Hexagonal WMoCo3Ni3 from first principles

WMoCo3Ni3 was built from WMoCo6 (P-6m2; itself made from WCo3 by substitution) by making a 1 + 1 superlattice of Co and Ni (0001) planes.

The geometry is from PBE (VASP, 450 eV cutoff) under symmetry constraints. Values from the machine-learned potential MACE-MPA-0 follow a separate relaxation.

Computing times, on virtual CPUs of a shared server
Method | k-points | One run
PBE (VASP) | 9×8×8 | not given
r2SCAN (Quantum ESPRESSO) | 9×8×8 | 11 min on 12 CPUs
MACE-MPA-0 | n/a | under 1 s on 1 CPU
One run is the wall time to compute the 8-atom cell from scratch, at fixed geometry with those k-points, plus any analysis of its bands, orbitals and charges, which differs between methods.

The density of states is a broadened average over interpolated bands, and can be 20% or more from the value at the Fermi level itself. The properties listed below are for a state with no moment on Co or Ni.

The crystal is hexagonal (P-6m2). Its primitive cell in extended XYZ format, in Å:
8
Lattice="0 0 4.1531 5.1014 0 0 -2.5507 4.4179 0" pbc="T T T"
Ni 0 4.394 0
Ni -1.254 2.221 0
Ni 1.254 2.221 0
Co -1.249 3.666 2.077
Co 1.249 3.666 2.077
Co 0 1.503 2.077
Mo 2.551 1.473 2.077
W 0 0 0

Property | Method and value
Formation energy (eV/atom) | PBE gives −0.061, MACE-MPA-0 gives −0.055
Volume per atom (Å³) | PBE gives 11.70, MACE-MPA-0 gives 11.73
Bulk modulus (GPa) | MACE-MPA-0 gives 244
Density of states within 0.4 eV of E_F (states/eV per atom) | PBE gives 0.94

It has no band gap in PBE, and the states at the Fermi level are mainly Co d and Ni d.

At 0 K, MACE-MPA-0 finds no imaginary vibration in a supercell of 64 atoms.